Crystal record: NiHgGa (P42/mmc)

This crystal was modelled from NiZnGa (P42/mmc) by replacing Zn by Hg.

r2SCAN: meta-GGA DFT (VASP), gave the structure
PBEsol: plane-wave DFT (VASP), relaxed for itself
PET-OMat-S: machine-learned potential, relaxed for itself
SCAN+rVV10: meta-GGA DFT (VASP), relaxed for itself

Computing times, on virtual CPUs of a shared Intel Xeon server
Method | k-points | One run
r2SCAN (VASP) | 9×9×7 | not given
PBEsol (VASP) | 9×9×7 | not given
SCAN+rVV10 (VASP) | 9×9×7 | not given
PET-OMat-S | n/a | under 1 s on 1 CPU
PBEsol+DMFT (w2dynamics) | 10×10×8 | 9.2 min on 8 CPUs
One run is the wall time to compute the 6-atom cell from scratch, at fixed geometry with those k-points, plus any analysis of its bands, orbitals and charges, which differs between methods. DMFT's k-points and times are for primitive cells, which can have fewer atoms, and one run covers its bands and all the iterations of its loop.

A machine-learned potential finds that this structure, once disturbed, distorts and gains at least 15 meV per atom. The properties listed below are for a state with no moment on Ni. Optical values are for the mean permittivity over polarisations, from direct transitions, broadened by 0.1 eV or more, and lack excitons, local fields and phonons. They have a k-mesh of their own (18×18×14), which can leave them a few per cent off. Free electrons have Gaussian fillings of 0.2 eV here, and an assumed damping of 0.1 eV. In tests on known metals, the reflectance of orange or red light was typically 5 points off, but up to 30 in coloured ones such as copper and gold. In tests on known crystals, the index and extinction at 193 nm were typically 0.1 off, and at times 0.6. SCAN+rVV10 is the meta-GGA SCAN with nonlocal correlation for dispersion forces. The density of states is a broadened average over interpolated bands, and can be 20% or more from the value at the Fermi level itself. A review of the runs doubts the density of states, as the average over energy may be far from the value at the Fermi level itself, and can even change the other way.

The crystal is tetragonal (P42/mmc). Its primitive cell in fractional coordinates:
a, b, c = 4.347, 4.347, 5.527 Å; α, β, γ = 90°, 90°, 90°
Ni 0 0 0.25
Ni 0 0 0.75
Hg 0 0.5 0
Hg 0.5 0 0.5
Ga 0 0.5 0.5
Ga 0.5 0 0

Formation energy (eV/atom): r2SCAN gives −0.034, PBEsol gives −0.101, PET-OMat-S gives −0.036
Volume per atom (Å³): r2SCAN gives 17.40, PBEsol gives 17.11, PET-OMat-S gives 17.98, SCAN+rVV10 gives 16.91
Reflectance at 589 nm (%): r2SCAN gives 44.4, PBEsol gives 47.1, SCAN+rVV10 gives 38.0
Refractive index at 589 nm: r2SCAN gives 3.20, PBEsol gives 3.25, SCAN+rVV10 gives 3.10
Extinction coefficient at 193 nm: r2SCAN gives 1.91, PBEsol gives 1.87, SCAN+rVV10 gives 1.88
Density of states within 0.4 eV of E_F (states/eV per atom): r2SCAN gives 0.42, PBEsol gives 0.44, SCAN+rVV10 gives 0.41

It has no band gap in r2SCAN, and the states at the Fermi level are mainly Ni d. Dynamical mean-field theory (PBEsol+DMFT in w2dynamics; U = 8.5 eV and J = 0.93 eV on Ni d) describes the paramagnet at 600 K. Such results depend on U and J. The paramagnet is a Fermi liquid. It has a mass enhancement of 1.2 and no large unscreened d moment.

At 0 K, PET-OMat-S finds almost no stiffness against one strain.